Relaxed structures: Ge3SSeTe

In a sheet of Ge3SSeTe, one Ge atom in 12 (next to 3 Se) was replaced by Ga or In. All runs used one cell of 24 atoms, in which the atoms and the in-plane lattice relaxed.

A sheet of Ge3SSeTe, relaxed in rev-vdW-DF2 (VASP):
24
Lattice="7.7022 0 0 -3.8511 6.6703 0 0 0 21.3958" pbc="T T F"
Ge 1.926 1.112 6.17
Ge 5.777 1.112 6.17
Ge 0 4.447 6.17
Ge 3.851 4.447 6.17
Se 0 0 7.56
Se 3.851 0 7.56
Se -1.926 3.335 7.56
Se 1.926 3.335 7.56
Ge 0 2.223 9.981
Ge 3.851 2.223 9.981
Ge -1.926 5.559 9.981
Ge 1.926 5.559 9.981
Te 1.926 1.112 11.561
Te 5.777 1.112 11.561
Te 0 4.447 11.561
Te 3.851 4.447 11.561
Ge 0 0 13.996
Ge 3.851 0 13.996
Ge -1.926 3.335 13.996
Ge 1.926 3.335 13.996
S 0 2.223 15.14
S 3.851 2.223 15.14
S -1.926 5.559 15.14
S 1.926 5.559 15.14

Ga substituting for Ge (next to 3 Se) in a sheet of Ge3SSeTe, 1 in 12, relaxed in rev-vdW-DF2 (VASP):
24
Lattice="7.7002 0 0 -3.8501 6.6685 0 0 0 21.3958" pbc="T T F"
Ga 1.925 1.111 5.959
Ge 5.775 1.06 6.31
Ge 0.045 4.471 6.31
Ge 3.806 4.471 6.31
Se -1.925 3.334 7.646
Se 1.925 3.337 7.65
Se 0.002 6.667 7.65
Se 3.848 6.667 7.65
Ge 1.925 5.557 9.864
Ge 0 2.223 9.952
Ge 3.85 2.223 9.952
Ge -1.925 5.557 9.952
Te 1.925 1.111 11.536
Te 5.775 1.096 11.521
Te 0.013 4.453 11.521
Te 3.837 4.453 11.521
Ge -1.925 3.334 13.944
Ge 1.925 3.336 13.962
Ge 0.002 6.668 13.962
Ge 3.848 6.668 13.962
S -0.002 2.224 15.122
S 3.852 2.224 15.122
S -1.925 5.555 15.122
S 1.925 5.557 15.131

In substituting for Ge (next to 3 Se) in a sheet of Ge3SSeTe, 1 in 12, relaxed in rev-vdW-DF2 (VASP):
24
Lattice="7.7107 0 0 -3.8553 6.6776 0 0 0 21.3958" pbc="T T F"
In 1.928 1.113 5.716
Ge 5.783 1.048 6.325
Ge 0.056 4.484 6.325
Ge 3.799 4.484 6.325
Se -1.928 3.339 7.645
Se 1.928 3.349 7.667
Se 0.009 6.673 7.667
Se 3.846 6.673 7.667
Ge 1.928 5.565 9.865
Ge -0.001 2.226 9.955
Ge 3.856 2.226 9.955
Ge -1.928 5.564 9.955
Te 1.928 1.113 11.536
Te 5.783 1.097 11.523
Te 0.014 4.46 11.523
Te 3.842 4.46 11.523
Ge -1.928 3.339 13.962
Ge 1.928 3.342 13.98
Ge 0.002 6.676 13.98
Ge 3.853 6.676 13.98
S -0.001 2.226 15.136
S 3.856 2.226 15.136
S -1.928 5.564 15.136
S 1.928 5.565 15.151
